Relaxed structures: Ni3Cu

The crystal structure of Ni3Cu was changed from R-3m to I4/mmm or Cmmm. The composition was held, and the atoms and the lattice relaxed within each structure's symmetry.

Ni3Cu (R-3m), spin-polarized, relaxed in PBE (VASP):
{"group": "R-3m", "cell": {"a": 2.502, "c": 24.619}, "sites": [["Cu", "3a", 0, 0, 0], ["Ni", "3b", 0, 0, 0.5], ["Ni", "6c", 0, 0, 0.2485]]}

Ni3Cu (Cmmm), spin-polarized, unstable to distortion according to a learned potential, relaxed in PBE (VASP):
{"group": "Cmmm", "cell": {"a": 2.575, "b": 4.177, "c": 8.353}, "sites": [["Cu", "2a", 0, 0, 0], ["Ni", "2d", 0, 0, 0.5], ["Ni", "4l", 0, 0.5, 0.2538]]}
